Relaxed structures: Cu3As

In Cu3As, a fraction x of the Cu atoms was replaced by Au. Every composition used one cell of 8 atoms with 6 of these sites, and the atoms and the lattice relaxed.

Cu3As (Pm-3m), relaxed in r2SCAN (our DFT code):
{"group": "Pm-3m", "cell": {"a": 4.53}, "sites": [["As", "1b", 0.5, 0.5, 0.5], ["Cu", "3c", 0, 0.5, 0.5]]}

Cu3As (Pm-3m), relaxed in optB88-vdW (SIESTA):
{"group": "Pm-3m", "cell": {"a": 4.609}, "sites": [["As", "1b", 0.5, 0.5, 0.5], ["Cu", "3c", 0, 0.5, 0.5]]}

Cu5AuAs2 (I4/mmm), unstable to distortion according to a learned potential, relaxed in PBEsol (our DFT code):
{"group": "I4/mmm", "cell": {"a": 6.37, "c": 9.354}, "sites": [["As", "4e", 0, 0, 0.2402], ["Au", "2b", 0, 0, 0.5], ["Cu", "2a", 0, 0, 0], ["Cu", "8f", 0.25, 0.25, 0.25]]}

Cu3Au3As2 (Fmmm), unstable to distortion according to a learned potential, relaxed in PBEsol (our DFT code):
{"group": "Fmmm", "cell": {"a": 9.021, "b": 9.363, "c": 9.698}, "sites": [["As", "8h", 0, 0.2405, 0], ["Au", "4b", 0, 0, 0.5], ["Au", "8c", 0, 0.25, 0.25], ["Cu", "4a", 0, 0, 0], ["Cu", "8e", 0.25, 0.25, 0]]}

Cu3Au3As2 (Fmmm), unstable to distortion according to a learned potential, relaxed in r2SCAN+D3(BJ) (our DFT code):
{"group": "Fmmm", "cell": {"a": 9.008, "b": 9.371, "c": 9.725}, "sites": [["As", "8h", 0, 0.2403, 0], ["Au", "4b", 0, 0, 0.5], ["Au", "8c", 0, 0.25, 0.25], ["Cu", "4a", 0, 0, 0], ["Cu", "8e", 0.25, 0.25, 0]]}

Cu3Au3As2 (Fmmm), unstable to distortion according to a learned potential, relaxed in optB88-vdW (SIESTA):
{"group": "Fmmm", "cell": {"a": 9.179, "b": 9.569, "c": 9.946}, "sites": [["As", "8h", 0, 0.2399, 0], ["Au", "4b", 0, 0, 0.5], ["Au", "8c", 0, 0.25, 0.25], ["Cu", "4a", 0, 0, 0], ["Cu", "8e", 0.25, 0.25, 0]]}

CuAu5As2 (I4/mmm), unstable to distortion according to a learned potential, relaxed in PBEsol (our DFT code):
{"group": "I4/mmm", "cell": {"a": 6.861, "c": 9.374}, "sites": [["As", "4e", 0, 0, 0.2592], ["Au", "2a", 0, 0, 0], ["Au", "8f", 0.25, 0.25, 0.25], ["Cu", "2b", 0, 0, 0.5]]}

Au3As (Pm-3m), relaxed in r2SCAN (our DFT code):
{"group": "Pm-3m", "cell": {"a": 4.89}, "sites": [["As", "1b", 0.5, 0.5, 0.5], ["Au", "3c", 0, 0.5, 0.5]]}

Au3As (Pm-3m), relaxed in r2SCAN+D3(BJ) (our DFT code):
{"group": "Pm-3m", "cell": {"a": 4.864}, "sites": [["As", "1b", 0.5, 0.5, 0.5], ["Au", "3c", 0, 0.5, 0.5]]}

Au3As (Pm-3m), relaxed in optB88-vdW (SIESTA):
{"group": "Pm-3m", "cell": {"a": 4.957}, "sites": [["As", "1b", 0.5, 0.5, 0.5], ["Au", "3c", 0, 0.5, 0.5]]}
